Relaxed structures: Ag2CuPO4

A uniaxial stress strained Ag2CuPO4 along [001]. Positive strain is tensile. Indices refer to the conventional cell of the ordered crystal (P1). The atoms and the rest of the lattice relaxed, so that the only stress is the imposed one.

Ag2CuPO4 (P1), relaxed in PBEsol (VASP):
8
Lattice="2.148 -0.953 -4.28 2.1238 4.4236 -0.4332 5.1484 -0.0011 -0.0001" pbc="T T T"
O 7.252 3.324 -3.56
P 4.651 0.411 -3.093
O 3.122 0.448 -2.799
O 5.427 1.195 -2.007
Cu 2.27 2.296 -1.975
Ag 4.713 3.362 -1.463
Ag 2.128 4.378 -0.443
O 2.828 1.924 -0.212

Ag2CuPO4 (P1), relaxed in BEEF-vdW (VASP):
8
Lattice="2.2438 -1.0169 -4.3714 2.2814 4.517 -0.3669 5.4893 0.0259 0.048" pbc="T T T"
Ag 7.727 -0.963 -4.3
O 7.709 3.406 -3.541
P 4.913 0.392 -3.135
O 3.387 0.401 -2.834
O 5.696 1.179 -2.058
Cu 2.449 2.367 -1.964
Ag 5.064 3.374 -1.347
O 2.973 1.985 -0.166

Ag2CuPO4 (P1), -1.6% uniaxial strain along [001], relaxed in HSE06 (VASP):
8
Lattice="2.1857 -1.0578 -4.3014 2.1883 4.4077 -0.3112 5.385 -0.0356 0.0812" pbc="T T T"
Ag 7.568 -1.068 -4.199
O 7.53 3.255 -3.465
P 4.811 0.314 -3.054
O 3.309 0.285 -2.723
O 5.587 1.07 -1.972
Cu 2.338 2.234 -1.943
Ag 4.911 3.211 -1.245
O 2.863 2.027 -0.116

Ag2CuPO4 (P1), -1.6% uniaxial strain along [001], relaxed in PBEsol (VASP):
8
Lattice="2.1271 -0.9556 -4.31 2.1092 4.4502 -0.4365 5.0652 0.0191 -0.0209" pbc="T T T"
O 7.174 3.365 -3.592
P 4.59 0.426 -3.125
O 3.061 0.462 -2.83
O 5.357 1.216 -2.036
Cu 2.245 2.309 -1.985
Ag 4.662 3.398 -1.483
Ag 2.122 4.401 -0.46
O 2.791 1.938 -0.214

Ag2CuPO4 (P1), -1.6% uniaxial strain along [001], relaxed in r2SCAN (VASP):
8
Lattice="2.1536 -0.9721 -4.3514 2.1336 4.4461 -0.4237 5.1252 0.0183 -0.0223" pbc="T T T"
O 7.251 3.358 -3.591
P 4.651 0.412 -3.158
O 3.137 0.457 -2.866
O 5.419 1.204 -2.092
Cu 2.272 2.297 -1.981
Ag 4.704 3.388 -1.461
Ag 7.254 4.435 -0.465
O 2.821 1.91 -0.209

Ag2CuPO4 (P1), -1.6% uniaxial strain along [001], relaxed in BEEF-vdW (VASP):
8
Lattice="2.2258 -1.0185 -4.3982 2.2493 4.528 -0.3776 5.3973 0.0265 0.0241" pbc="T T T"
Ag 7.622 -0.975 -4.37
O 7.607 3.42 -3.577
P 4.851 0.397 -3.165
O 3.326 0.41 -2.86
O 5.633 1.188 -2.09
Cu 2.403 2.358 -1.98
Ag 4.982 3.394 -1.376
O 2.929 1.984 -0.173

Ag2CuPO4 (P1), -0.8% uniaxial strain along [001], relaxed in HSE06 (VASP):
8
Lattice="2.1944 -1.0571 -4.2887 2.2065 4.4034 -0.3049 5.4291 -0.0331 0.0922" pbc="T T T"
Ag 2.19 -1.025 -4.256
O 7.581 3.251 -3.448
P 4.84 0.313 -3.04
O 3.338 0.283 -2.712
O 5.617 1.065 -1.957
Cu 2.365 2.241 -1.936
Ag 4.954 3.2 -1.227
O 2.885 2.029 -0.113

Ag2CuPO4 (P1), -0.8% uniaxial strain along [001], relaxed in PBEsol (VASP):
8
Lattice="2.1375 -0.9536 -4.2965 2.1172 4.4368 -0.4353 5.1064 0.01 -0.0108" pbc="T T T"
O 7.214 3.346 -3.577
P 4.62 0.419 -3.111
O 3.091 0.456 -2.815
O 5.392 1.207 -2.024
Cu 2.258 2.303 -1.98
Ag 4.689 3.381 -1.472
Ag 2.126 4.39 -0.453
O 2.808 1.931 -0.213

Ag2CuPO4 (P1), -0.8% uniaxial strain along [001], relaxed in r2SCAN (VASP):
8
Lattice="2.1647 -0.9705 -4.3387 2.1408 4.4313 -0.4226 5.167 0.0081 -0.0127" pbc="T T T"
O 7.292 3.336 -3.578
P 4.683 0.404 -3.145
O 3.168 0.448 -2.851
O 5.455 1.194 -2.08
Cu 2.284 2.289 -1.977
Ag 4.729 3.369 -1.451
Ag 7.298 4.413 -0.449
O 2.838 1.902 -0.208

Ag2CuPO4 (P1), -0.8% uniaxial strain along [001], relaxed in BEEF-vdW (VASP):
8
Lattice="2.2342 -1.0166 -4.3852 2.2665 4.5243 -0.3729 5.4415 0.0285 0.0353" pbc="T T T"
Ag 7.674 -0.966 -4.337
O 7.658 3.418 -3.561
P 4.881 0.398 -3.151
O 3.355 0.408 -2.848
O 5.663 1.186 -2.075
Cu 2.426 2.365 -1.973
Ag 5.024 3.386 -1.361
O 2.95 1.987 -0.17

Ag2CuPO4 (P1), +0.8% uniaxial strain along [001], relaxed in HSE06 (VASP):
8
Lattice="2.2077 -1.055 -4.262 2.2436 4.3983 -0.2906 5.5174 -0.0265 0.1199" pbc="T T T"
Ag 2.199 -1.009 -4.209
O 7.682 3.247 -3.403
P 4.896 0.313 -3.008
O 3.393 0.277 -2.688
O 5.67 1.061 -1.922
Cu 2.419 2.259 -1.916
Ag 5.04 3.187 -1.191
O 2.932 2.032 -0.104

Ag2CuPO4 (P1), +0.8% uniaxial strain along [001], relaxed in PBEsol (VASP):
8
Lattice="2.1598 -0.9518 -4.2697 2.1344 4.4126 -0.4315 5.189 -0.0075 0.0075" pbc="T T T"
O 7.297 3.309 -3.55
P 4.682 0.405 -3.082
O 3.153 0.442 -2.787
O 5.463 1.188 -1.998
Cu 2.287 2.293 -1.972
Ag 4.743 3.346 -1.453
Ag 2.136 4.371 -0.435
O 2.843 1.919 -0.211

Ag2CuPO4 (P1), +0.8% uniaxial strain along [001], relaxed in r2SCAN (VASP):
8
Lattice="2.1869 -0.9697 -4.3124 2.1556 4.404 -0.4182 5.2505 -0.0124 0.0068" pbc="T T T"
O 7.373 3.292 -3.549
P 4.746 0.386 -3.116
O 3.231 0.432 -2.823
O 5.525 1.171 -2.052
Cu 2.311 2.275 -1.968
Ag 4.779 3.331 -1.431
Ag 7.387 4.372 -0.412
O 2.874 1.89 -0.205

Ag2CuPO4 (P1), +0.8% uniaxial strain along [001], relaxed in BEEF-vdW (VASP):
8
Lattice="2.2504 -1.0139 -4.3577 2.301 4.518 -0.362 5.5297 0.0326 0.0593" pbc="T T T"
Ag 2.245 -0.982 -4.326
O 7.758 3.413 -3.524
P 4.94 0.397 -3.119
O 3.413 0.403 -2.822
O 5.722 1.18 -2.04
Cu 2.474 2.376 -1.957
Ag 5.106 3.372 -1.333
O 2.995 1.993 -0.162

Ag2CuPO4 (P1), +1.6% uniaxial strain along [001], relaxed in HSE06 (VASP):
8
Lattice="2.2096 -1.0539 -4.2452 2.268 4.4033 -0.2795 5.5615 -0.0154 0.1385" pbc="T T T"
Ag 2.201 -1.001 -4.178
O 7.734 3.259 -3.374
P 4.92 0.319 -2.986
O 3.415 0.279 -2.673
O 5.691 1.063 -1.896
Cu 2.452 2.276 -1.904
Ag 5.093 3.187 -1.166
O 2.956 2.043 -0.096

Ag2CuPO4 (P1), +1.6% uniaxial strain along [001], relaxed in PBEsol (VASP):
8
Lattice="2.1698 -0.9525 -4.2518 2.1411 4.4005 -0.4279 5.2302 -0.0184 0.0188" pbc="T T T"
Ag 4.307 3.406 -4.674
O 7.333 3.288 -3.531
P 4.713 0.396 -3.063
O 3.182 0.435 -2.77
O 5.497 1.173 -1.977
Cu 2.299 2.286 -1.965
Ag 4.766 3.327 -1.444
O 2.864 1.917 -0.208

Ag2CuPO4 (P1), +1.6% uniaxial strain along [001], relaxed in r2SCAN (VASP):
8
Lattice="2.1991 -0.9693 -4.2997 2.1642 4.3912 -0.4162 5.2922 -0.0214 0.0151" pbc="T T T"
Ag 9.632 3.384 -4.694
O 7.416 3.273 -3.538
P 4.778 0.378 -3.103
O 3.263 0.424 -2.809
O 5.562 1.16 -2.039
Cu 2.324 2.268 -1.964
Ag 4.805 3.312 -1.424
O 2.892 1.887 -0.203

Ag2CuPO4 (P1), +1.6% uniaxial strain along [001], relaxed in BEEF-vdW (VASP):
8
Lattice="2.2597 -1.013 -4.344 2.3181 4.5153 -0.357 5.5735 0.0346 0.0701" pbc="T T T"
Ag 2.25 -0.977 -4.301
O 7.808 3.41 -3.506
P 4.97 0.397 -3.105
O 3.443 0.402 -2.811
O 5.751 1.176 -2.023
Cu 2.499 2.382 -1.949
Ag 5.147 3.365 -1.322
O 3.019 1.996 -0.158

Ag2CuPO4 (P1), +1.6% uniaxial strain along [001], other dimensions held, relaxed in HSE06 (VASP):
8
Lattice="2.2376 -1.0535 -4.2757 2.2625 4.3994 -0.2992 5.5614 -0.0289 0.1074" pbc="T T T"
Ag 7.784 -1.029 -4.116
O 7.756 3.249 -3.428
P 4.939 0.31 -3.028
O 3.436 0.267 -2.707
O 5.708 1.065 -1.941
Cu 2.455 2.27 -1.926
Ag 5.097 3.185 -1.2
O 2.943 2.026 -0.113

Ag2CuPO4 (P1), +1.6% uniaxial strain along [001], other dimensions held, relaxed in PBEsol (VASP):
8
Lattice="2.1824 -0.9533 -4.2805 2.1573 4.4232 -0.4331 5.2306 -0.0016 -0.0001" pbc="T T T"
O 7.369 3.324 -3.564
P 4.721 0.408 -3.095
O 3.191 0.438 -2.796
O 5.501 1.196 -2.012
Cu 2.319 2.305 -1.976
Ag 4.792 3.354 -1.456
Ag 2.16 4.387 -0.438
O 2.855 1.923 -0.215

Ag2CuPO4 (P1), +1.6% uniaxial strain along [001], other dimensions held, relaxed in r2SCAN (VASP):
8
Lattice="2.2095 -0.9688 -4.3272 2.1837 4.4166 -0.4206 5.2926 -0.0009 -0.0018" pbc="T T T"
O 7.459 3.316 -3.568
P 4.786 0.393 -3.132
O 3.271 0.425 -2.83
O 5.565 1.188 -2.074
Cu 2.345 2.29 -1.976
Ag 4.832 3.341 -1.432
Ag 7.461 4.406 -0.427
O 2.879 1.896 -0.21

Ag2CuPO4 (P1), +1.6% uniaxial strain along [001], other dimensions held, relaxed in BEEF-vdW (VASP):
8
Lattice="2.2796 -1.0131 -4.3722 2.3205 4.5199 -0.3691 5.5739 0.0314 0.0471" pbc="T T T"
Ag 7.842 -0.941 -4.294
O 7.833 3.414 -3.546
P 4.984 0.395 -3.139
O 3.457 0.395 -2.842
O 5.761 1.184 -2.061
Cu 2.509 2.387 -1.963
Ag 5.16 3.372 -1.344
O 3.009 1.985 -0.17
